MgYInCu (F-43m)

MgYInCu was derived from MgYAgCu (F-43m) by replacing Ag by In.

How was it computed?
The geometry is from r2SCAN (our DFT code, 500 eV cutoff) under symmetry constraints. Values from PBEsol (our DFT code) follow a separate relaxation.

Computing times, on virtual CPUs of a shared AMD EPYC server
Method | k-points | One run
r2SCAN (our DFT code) | 10×10×10 | 30 s on 1 CPU
PBEsol (our DFT code) | 10×10×10 | 23 s on 1 CPU
TM (VASP) | 10×10×10 | not given
LAK (VASP) | 10×10×10 | not given
HSE06 (our DFT code) | 8×8×8 | 38 s on 4 CPUs
HSE03 (our DFT code) | 8×8×8 | 36 s on 4 CPUs
One run is the wall time to compute the 4-atom cell from scratch, at fixed geometry with those k-points, plus any analysis of its bands, orbitals and charges, which differs between methods.

The plasma energy is the unscreened one, from the bands' slopes on the Fermi surface, which was sampled on a fine grid of its own, and not on the k-mesh. It is not the plasmon's energy, which is shifted by transitions between bands. Among metals that have been measured, Drude fits to optical data mostly come within 10% of such values for simple and noble metals. They are up to about 40% lower for transition metals and their compounds, and lower still for strongly correlated ones. The resistivity is only the part that phonons cause in a perfect, ordered crystal, by the Boltzmann equation with harmonic phonons and no thermal expansion. In tests, half of 74 compounds measured 1.1 to 2 times r2SCAN's value, or 1.2 to 2.1 times PBEsol's, in part from their defects. A quarter measured more, carbides often several times as much, and a few about a third less than was computed.

What does the calculation predict?
Property | Method and value
Formation energy (eV/atom) | r2SCAN gives −0.315, PBEsol gives −0.285
Volume per atom (Å³) | r2SCAN gives 21.06, PBEsol gives 20.48
Resistivity from phonons at 300 K (mean over directions), in μΩ cm | r2SCAN gives 18.6, PBEsol gives 17.8
Drude plasma energy (mean over directions), in eV | r2SCAN gives 5.28, PBEsol gives 5.17

It has no band gap in r2SCAN, and the states at the Fermi level are mainly Y d and In p. It has none in HSE06 or HSE03 either.

What is known of its stability?
At 0 K, r2SCAN finds no imaginary vibration in a supercell of 108 atoms.

Where are the atoms?
The crystal is cubic (F-43m). Its primitive cell in fractional coordinates:
a, b, c = 4.921, 4.921, 4.921 Å; α, β, γ = 60°, 60°, 60°
Mg 0.5 0.5 0.5
Cu 0.75 0.75 0.75
Y 0 0 0
In 0.25 0.25 0.25